NaLaAl5Ga3 (Cm)

NaLaAl5Ga3 was derived from NaLaGa8 (C2/m; itself made from SrAl4 by substitution) by replacing 62.5% of the Ga by Al in an ordered pattern.

Structure relaxed by PBE in the program GPAW. Relaxed separately: the machine-learned potential PET-MAD-S 1.6.

Computing times, on virtual CPUs of a shared server
Method | k-points | One run
PBE (GPAW) | 7×7×4 | 4.9 min on 2 CPUs
TPSS (VASP) | 7×7×4 | not given
PET-MAD-S 1.6 | n/a | under 1 s on 1 CPU
One run is the wall time to compute the 10-atom cell from scratch, at fixed geometry with those k-points, plus any analysis of its bands, orbitals and charges, which differs between methods.

The density of states is a broadened average over interpolated bands, and can be 20% or more from the value at the Fermi level itself.

Property | PBE | PET-MAD-S 1.6
Formation energy (eV/atom) | −0.234 | −0.299
Volume per atom (Å³) | 21.03 | 20.30
Bulk modulus (GPa) | n/a | 64
Density of states within 0.4 eV of E_F (states/eV per atom) | 0.31 | n/a

It has no band gap in PBE.

At 0 K, PET-MAD-S 1.6 finds no imaginary vibration in a supercell of 80 atoms.

Monoclinic, Cm (No. 8), with a = 12.054 Å, b = 4.344 Å, c = 8.705 Å, β = 112.7°
Na 2a (0.9981, 0, 0.999)
Al 2a (0.7567, 0, 0.133), 2a (0.2566, 0, 0.360), 2a (0.6197, 0, 0.312), 2a (0.2430, 0, 0.871), 2a (0.3787, 0, 0.686)
Ga 2a (0.3923, 0, 0.181), 2a (0.7437, 0, 0.636), 2a (0.6077, 0, 0.821)
La 2a (0.0034, 0, 0.502)